Relaxed structures: BaBiO3

In BaBiO3, every Bi atom was replaced by P or As. Each began in the structure of BaBiO3, and the atoms and the lattice relaxed within its symmetry.

BaPO3 (Fm-3m), unstable to distortion according to a learned potential, relaxed in PBEsol (GPAW):
{"group": "Fm-3m", "cell": {"a": 7.8}, "sites": [["Ba", "8c", 0.25, 0.25, 0.25], ["O", "24e", 0, 0, 0.229], ["P", "4a", 0, 0, 0], ["P", "4b", 0, 0, 0.5]]}

BaPO3 (Fm-3m), unstable to distortion according to a learned potential, relaxed in r2SCAN (VASP):
{"group": "Fm-3m", "cell": {"a": 7.823}, "sites": [["Ba", "8c", 0.25, 0.25, 0.25], ["O", "24e", 0, 0, 0.2271], ["P", "4a", 0, 0, 0], ["P", "4b", 0, 0, 0.5]]}

BaAsO3 (Fm-3m), unstable to distortion according to a learned potential, relaxed in PBEsol (GPAW):
{"group": "Fm-3m", "cell": {"a": 8.045}, "sites": [["As", "4a", 0, 0, 0], ["As", "4b", 0, 0, 0.5], ["Ba", "8c", 0.25, 0.25, 0.25], ["O", "24e", 0, 0, 0.2365]]}
